Relaxed structures: CdAl4O7

The amount of Hg in CdAl4O7 was varied, by putting it in place of one Al atom (site 2 of 2) in cells of 48 and 24 atoms. In each cell the atoms and the lattice relaxed.

CdAl4O7 (C2/c), relaxed in r2SCAN (VASP):
{"group": "C2/c", "cell": {"a": 12.633, "b": 8.864, "c": 5.422, "beta": 105.38}, "sites": [["Al", "8f", 0.1227, 0.4384, 0.2395], ["Al", "8f", 0.158, 0.0835, 0.3157], ["Cd", "4e", 0, 0.2101, 0.75], ["O", "4e", 0, 0.4716, 0.75], ["O", "8f", 0.1146, 0.0646, 0.5956], ["O", "8f", 0.1166, 0.2506, 0.1493], ["O", "8f", 0.1961, 0.4464, 0.5718]]}

CdAl4O7 (C2/c), relaxed in PBEsol (VASP):
{"group": "C2/c", "cell": {"a": 12.678, "b": 8.902, "c": 5.418, "beta": 106.08}, "sites": [["Al", "8f", 0.1214, 0.4389, 0.2293], ["Al", "8f", 0.1577, 0.0838, 0.317], ["Cd", "4e", 0, 0.2072, 0.75], ["O", "4e", 0, 0.4694, 0.75], ["O", "8f", 0.1142, 0.0655, 0.5969], ["O", "8f", 0.1155, 0.2499, 0.1451], ["O", "8f", 0.196, 0.446, 0.5657]]}

Hg substituting for Al (site 2 of 2) in CdAl4O7 (C2/c), 6.25% Hg, spin-polarized, relaxed in r2SCAN (VASP):
48
Lattice="-4.8722 -4.4272 -5.2119 -5.009 4.5428 -5.1824 7.8218 4.3472 -5.1874" pbc="T T T"
Al -0.552 3.697 -13.981
O -1.513 3.935 -12.538
Cd -3.239 2.673 -11.681
Al 1.493 3.871 -11.624
Al -1.291 5.22 -11.359
O 1.71 2.208 -11.181
O 0.36 4.881 -10.729
O -5.784 0.385 -10.624
O -8.539 0.664 -9.97
O -2.208 4.986 -9.892
O -2.23 2.269 -9.734
Al 0.66 -0.773 -9.406
Al -2.186 0.633 -9.153
O 2.467 4.21 -9.155
Cd 2.644 1.83 -9.101
Al 4.047 4.989 -9.082
O -3.762 -0.253 -8.983
Al 0.892 5.006 -9.021
Al -5.386 0.581 -8.821
Al -1.921 3.674 -8.739
O -5.526 2.307 -8.637
O 0.832 6.678 -8.561
O 0.982 0.528 -8.269
O -6.713 -0.474 -8.182
O -0.249 3.981 -8.107
O -1.672 0.835 -7.506
O 4.522 4.939 -7.357
O -2.869 3.817 -7.266
O -2.434 -2.525 -7.249
O 3.476 2.211 -6.989
Al -0.061 0.791 -6.865
O -4.927 0.565 -6.765
Al 6.238 5.141 -6.825
Hg -3.247 -0.718 -6.696
Cd -4.694 2.783 -6.508
Al 3.384 3.872 -6.477
Al 0.251 3.881 -6.375
O 1.816 4.682 -6.419
Al -2.537 5.097 -6.102
O 0.353 2.216 -5.938
O 0.069 -0.548 -5.718
O 6.455 3.827 -5.678
O 3.842 3.957 -4.756
O -2.63 -0.51 -4.607
O -3.776 2.283 -4.436
Al -0.882 -0.751 -4.262
Cd 1.156 1.699 -3.934
O -0.603 0.553 -3.078

Hg substituting for Al (site 2 of 2) in CdAl4O7 (C2/c), 6.25% Hg, spin-polarized, relaxed in PBEsol (VASP):
48
Lattice="-4.8606 -4.4469 -5.1823 -4.9973 4.5607 -5.1508 7.8526 4.3649 -5.2026" pbc="T T T"
Al -0.498 3.707 -13.928
O -1.482 3.94 -12.493
Cd -3.201 2.703 -11.646
Al 1.573 3.893 -11.537
Al -1.254 5.239 -11.322
O 1.767 2.204 -11.136
O 0.4 4.91 -10.681
O -5.769 0.391 -10.556
O -8.522 0.67 -9.898
O -2.185 5.01 -9.853
O -2.212 2.283 -9.721
Al 0.702 -0.779 -9.39
Al -2.163 0.632 -9.155
O 2.5 4.212 -9.18
Cd 2.687 1.814 -9.09
Al 4.087 5.009 -9.112
O -3.742 -0.263 -8.976
Al 0.927 5.024 -8.957
Al -5.364 0.583 -8.747
Al -1.905 3.684 -8.703
O -5.504 2.321 -8.576
O 0.867 6.711 -8.521
O 1.022 0.538 -8.26
O -6.689 -0.48 -8.095
O -0.232 3.99 -8.061
O -1.65 0.848 -7.498
O 4.558 4.959 -7.378
O -2.427 -2.55 -7.242
O -2.865 3.821 -7.229
O 3.502 2.211 -7.005
Al -0.03 0.797 -6.854
Hg -3.197 -0.722 -6.702
O -4.878 0.575 -6.728
Cd -4.683 2.799 -6.471
Al 3.413 3.884 -6.505
O 1.841 4.712 -6.44
Al 0.272 3.9 -6.32
Al -2.537 5.118 -6.07
O 0.379 2.22 -5.907
O 0.097 -0.56 -5.715
O 6.488 3.83 -5.698
O 3.866 3.969 -4.775
O -2.61 -0.509 -4.613
O -3.77 2.301 -4.424
Al -0.861 -0.754 -4.254
Cd 1.168 1.691 -3.926
O -0.586 0.566 -3.077
Al -1.573 0.8 -1.633

Hg substituting for Al (site 2 of 2) in CdAl4O7 (C2/c), 12.5% Hg, spin-polarized, relaxed in r2SCAN (VASP):
24
Lattice="1.5321 -0.0847 -5.1614 -6.3684 -4.3372 0.0128 -6.6633 4.755 0.0766" pbc="T T T"
O -10.132 0.78 -4.653
O -2.618 -0.418 -4.53
O -3.871 2.389 -4.48
Al -0.871 -0.747 -4.192
Cd -5.093 -2.692 -3.894
O -5.339 -0.06 -3.751
Al -3.743 0.786 -3.84
Al -9.927 -0.541 -3.482
Al -6.974 0.744 -3.512
O -7.187 2.476 -3.366
O -0.491 0.529 -3.011
O -8.282 -0.322 -2.833
O -3.173 1.019 -2.217
O -10.916 -0.314 -2.051
O -3.93 -2.411 -1.963
Al -1.54 0.903 -1.634
Hg -4.794 -0.608 -1.454
O -6.451 0.729 -1.466
Cd -6.427 3.023 -1.247
Al -7.83 -0.341 -1.101
Al -10.574 0.924 -0.851
O -7.41 -1.985 -0.729
O -1.44 -0.425 -0.477
O -8.98 0.557 -0.131

Hg substituting for Al (site 2 of 2) in CdAl4O7 (C2/c), 12.5% Hg, spin-polarized, relaxed in PBEsol (VASP):
24
Lattice="1.5461 -0.0888 -5.1437 -6.3779 -4.359 0.0242 -6.6732 4.7788 0.0948" pbc="T T T"
O -10.14 0.783 -4.597
O -2.612 -0.427 -4.522
O -3.861 2.409 -4.468
Al -0.864 -0.754 -4.177
Cd -5.093 -2.739 -3.868
Al -3.748 0.784 -3.852
O -5.354 -0.056 -3.785
Al -6.98 0.753 -3.451
Al -9.926 -0.552 -3.43
O -7.194 2.496 -3.307
O -0.484 0.543 -3.009
O -8.284 -0.323 -2.76
O -3.187 1.021 -2.213
O -3.942 -2.432 -1.972
O -10.947 -0.325 -2.013
Al -1.541 0.91 -1.629
Hg -4.783 -0.624 -1.468
O -6.423 0.733 -1.449
Cd -6.435 3.044 -1.223
Al -7.807 -0.333 -1.013
Al -10.598 0.93 -0.823
O -7.419 -2.006 -0.688
O -1.437 -0.442 -0.485
O -9.002 0.58 -0.093
